Relaxed structures: Li6SbBi

Biaxial strain was applied to Li6SbBi in the (0001) plane. Positive strain is tensile. Indices refer to the conventional cell of the ordered crystal (R-3m). On the cubic axes of the simpler crystal in which Sb and Bi aren't told apart, (0001) is of the type {111}. The atoms and the rest of the lattice relaxed, so that the only stress is the imposed one.

Li6SbBi (R-3m), relaxed in r2SCAN (VASP) (doubtful):
{"group": "R-3m", "cell": {"a": 4.671, "c": 22.88}, "sites": [["Bi", "3a", 0, 0, 0], ["Li", "6c", 0, 0, 0.1268], ["Li", "6c", 0, 0, 0.2502], ["Li", "6c", 0, 0, 0.376], ["Sb", "3b", 0, 0, 0.5]]}

Li6SbBi (R-3m), relaxed in PBEsol (VASP):
{"group": "R-3m", "cell": {"a": 4.644, "c": 22.748}, "sites": [["Bi", "3a", 0, 0, 0], ["Li", "6c", 0, 0, 0.1263], ["Li", "6c", 0, 0, 0.25], ["Li", "6c", 0, 0, 0.3763], ["Sb", "3b", 0, 0, 0.5]]}

Li6SbBi (R-3m), relaxed in PBE (CP2K):
{"group": "R-3m", "cell": {"a": 4.708, "c": 23.052}, "sites": [["Bi", "3a", 0, 0, 0], ["Li", "6c", 0, 0, 0.1265], ["Li", "6c", 0, 0, 0.2506], ["Li", "6c", 0, 0, 0.3765], ["Sb", "3b", 0, 0, 0.5]]}

Li6SbBi (R-3m), -0.5% biaxial strain in the (0001) plane, relaxed in r2SCAN (VASP) (doubtful):
{"group": "R-3m", "cell": {"a": 4.649, "c": 22.89}, "sites": [["Bi", "3a", 0, 0, 0], ["Li", "6c", 0, 0, 0.1267], ["Li", "6c", 0, 0, 0.2501], ["Li", "6c", 0, 0, 0.3759], ["Sb", "3b", 0, 0, 0.5]]}

Li6SbBi (R-3m), -0.5% biaxial strain in the (0001) plane, relaxed in PBEsol (VASP):
{"group": "R-3m", "cell": {"a": 4.621, "c": 22.749}, "sites": [["Bi", "3a", 0, 0, 0], ["Li", "6c", 0, 0, 0.1263], ["Li", "6c", 0, 0, 0.2499], ["Li", "6c", 0, 0, 0.3762], ["Sb", "3b", 0, 0, 0.5]]}

Li6SbBi (R-3m), -0.5% biaxial strain in the (0001) plane, relaxed in SCAN (VASP):
{"group": "R-3m", "cell": {"a": 4.639, "c": 22.875}, "sites": [["Bi", "3a", 0, 0, 0], ["Li", "6c", 0, 0, 0.1265], ["Li", "6c", 0, 0, 0.2501], ["Li", "6c", 0, 0, 0.3758], ["Sb", "3b", 0, 0, 0.5]]}

Li6SbBi (R-3m), -0.5% biaxial strain in the (0001) plane, relaxed in PBE (CP2K):
{"group": "R-3m", "cell": {"a": 4.684, "c": 23.057}, "sites": [["Bi", "3a", 0, 0, 0], ["Li", "6c", 0, 0, 0.1264], ["Li", "6c", 0, 0, 0.2503], ["Li", "6c", 0, 0, 0.3764], ["Sb", "3b", 0, 0, 0.5]]}

Li6SbBi (R-3m), +0.5% biaxial strain in the (0001) plane, relaxed in r2SCAN (VASP) (doubtful):
{"group": "R-3m", "cell": {"a": 4.696, "c": 22.883}, "sites": [["Bi", "3a", 0, 0, 0], ["Li", "6c", 0, 0, 0.1259], ["Li", "6c", 0, 0, 0.2492], ["Li", "6c", 0, 0, 0.3754], ["Sb", "3b", 0, 0, 0.5]]}

Li6SbBi (R-3m), +0.5% biaxial strain in the (0001) plane, relaxed in PBEsol (VASP):
{"group": "R-3m", "cell": {"a": 4.668, "c": 22.747}, "sites": [["Bi", "3a", 0, 0, 0], ["Li", "6c", 0, 0, 0.1262], ["Li", "6c", 0, 0, 0.25], ["Li", "6c", 0, 0, 0.3763], ["Sb", "3b", 0, 0, 0.5]]}

Li6SbBi (R-3m), +0.5% biaxial strain in the (0001) plane, relaxed in SCAN (VASP):
{"group": "R-3m", "cell": {"a": 4.685, "c": 22.874}, "sites": [["Bi", "3a", 0, 0, 0], ["Li", "6c", 0, 0, 0.126], ["Li", "6c", 0, 0, 0.2501], ["Li", "6c", 0, 0, 0.3762], ["Sb", "3b", 0, 0, 0.5]]}

Li6SbBi (R-3m), +0.5% biaxial strain in the (0001) plane, relaxed in PBE (CP2K):
{"group": "R-3m", "cell": {"a": 4.731, "c": 23.055}, "sites": [["Bi", "3a", 0, 0, 0], ["Li", "6c", 0, 0, 0.1264], ["Li", "6c", 0, 0, 0.2506], ["Li", "6c", 0, 0, 0.3766], ["Sb", "3b", 0, 0, 0.5]]}

Li6SbBi (R-3m), +1% biaxial strain in the (0001) plane, relaxed in r2SCAN (VASP) (doubtful):
{"group": "R-3m", "cell": {"a": 4.719, "c": 22.893}, "sites": [["Bi", "3a", 0, 0, 0], ["Li", "6c", 0, 0, 0.1261], ["Li", "6c", 0, 0, 0.2501], ["Li", "6c", 0, 0, 0.3761], ["Sb", "3b", 0, 0, 0.5]]}

Li6SbBi (R-3m), +1% biaxial strain in the (0001) plane, relaxed in PBEsol (VASP):
{"group": "R-3m", "cell": {"a": 4.691, "c": 22.746}, "sites": [["Bi", "3a", 0, 0, 0], ["Li", "6c", 0, 0, 0.1262], ["Li", "6c", 0, 0, 0.2501], ["Li", "6c", 0, 0, 0.3764], ["Sb", "3b", 0, 0, 0.5]]}

Li6SbBi (R-3m), +1% biaxial strain in the (0001) plane, relaxed in SCAN (VASP):
{"group": "R-3m", "cell": {"a": 4.709, "c": 22.864}, "sites": [["Bi", "3a", 0, 0, 0], ["Li", "6c", 0, 0, 0.1261], ["Li", "6c", 0, 0, 0.2499], ["Li", "6c", 0, 0, 0.3761], ["Sb", "3b", 0, 0, 0.5]]}

Li6SbBi (R-3m), +1% biaxial strain in the (0001) plane, relaxed in PBE (CP2K):
{"group": "R-3m", "cell": {"a": 4.755, "c": 23.055}, "sites": [["Bi", "3a", 0, 0, 0], ["Li", "6c", 0, 0, 0.1264], ["Li", "6c", 0, 0, 0.2505], ["Li", "6c", 0, 0, 0.3766], ["Sb", "3b", 0, 0, 0.5]]}

Li6SbBi (R-3m), +1% biaxial strain in the (0001) plane, other dimensions held, relaxed in r2SCAN (VASP) (doubtful):
{"group": "R-3m", "cell": {"a": 4.719, "c": 22.901}, "sites": [["Bi", "3a", 0, 0, 0], ["Li", "6c", 0, 0, 0.1261], ["Li", "6c", 0, 0, 0.2499], ["Li", "6c", 0, 0, 0.3761], ["Sb", "3b", 0, 0, 0.5]]}

Li6SbBi (R-3m), +1% biaxial strain in the (0001) plane, other dimensions held, relaxed in PBEsol (VASP):
{"group": "R-3m", "cell": {"a": 4.691, "c": 22.748}, "sites": [["Bi", "3a", 0, 0, 0], ["Li", "6c", 0, 0, 0.1262], ["Li", "6c", 0, 0, 0.2501], ["Li", "6c", 0, 0, 0.3764], ["Sb", "3b", 0, 0, 0.5]]}

Li6SbBi (R-3m), +1% biaxial strain in the (0001) plane, other dimensions held, relaxed in SCAN (VASP):
{"group": "R-3m", "cell": {"a": 4.709, "c": 22.863}, "sites": [["Bi", "3a", 0, 0, 0], ["Li", "6c", 0, 0, 0.1266], ["Li", "6c", 0, 0, 0.2501], ["Li", "6c", 0, 0, 0.377], ["Sb", "3b", 0, 0, 0.5]]}

Li6SbBi (R-3m), +1% biaxial strain in the (0001) plane, other dimensions held, relaxed in PBE (CP2K):
{"group": "R-3m", "cell": {"a": 4.755, "c": 23.052}, "sites": [["Bi", "3a", 0, 0, 0], ["Li", "6c", 0, 0, 0.1263], ["Li", "6c", 0, 0, 0.2506], ["Li", "6c", 0, 0, 0.3766], ["Sb", "3b", 0, 0, 0.5]]}
